Monoclinic AuLuCl4 from first principles

This crystal was built from AuInBr4 (C2/m; itself made from CdCl2 by substitution) by replacing In by Sc, then replacing Br by Cl, then replacing Sc by Lu.

We optimised the atoms and lattice with plane-wave PBE+D3(BJ) in VASP, keeping the symmetry.

Computing times, on virtual CPUs of a shared server
Method | k-points | One run
PBE+D3(BJ) (VASP) | 10×10×5 | 3 min on 4 CPUs
One run is the wall time to compute the 6-atom cell from scratch, at fixed geometry with those k-points, plus any analysis of its bands, orbitals and charges, which differs between methods.

A machine-learned potential finds that this structure, once disturbed, distorts and gains at least 118 meV per atom.

The crystal is monoclinic (C2/m). Its primitive cell in JSON:
{"lattice_angstrom": [[5.9506, -1.9403, 0.2369], [5.9506, 1.9403, 0.2369], [-0.8874, 0.0, 7.0055]], "species": ["Cl", "Cl", "Cl", "Cl", "Lu", "Au"], "fractional": [[0.8934, 0.8934, 0.6622], [0.6327, 0.6327, 0.9108], [0.3673, 0.3673, 0.0892], [0.1066, 0.1066, 0.3378], [0.0, 0.0, 0.0], [0.5, 0.5, 0.5]]}

Lu has 6 Cl at 2.60 to 2.61 Å; Au has 6 Cl at 2.63 to 3.18 Å.

Property | PBE+D3(BJ)
Band gap (eV) | 1.67
Formation energy (eV/atom) | −1.471
Volume per atom (Å³) | 27.10
Harmonic-mean electron mass (m_e) | 0.562

In PBE+D3(BJ) the gap is indirect; the valence edge is mainly Au d and Cl p; the conduction edge is mainly Au s and Cl p. Local-orbital RPBE in the program SIESTA disagrees on the harmonic-mean electron mass, giving 0.763 m_e.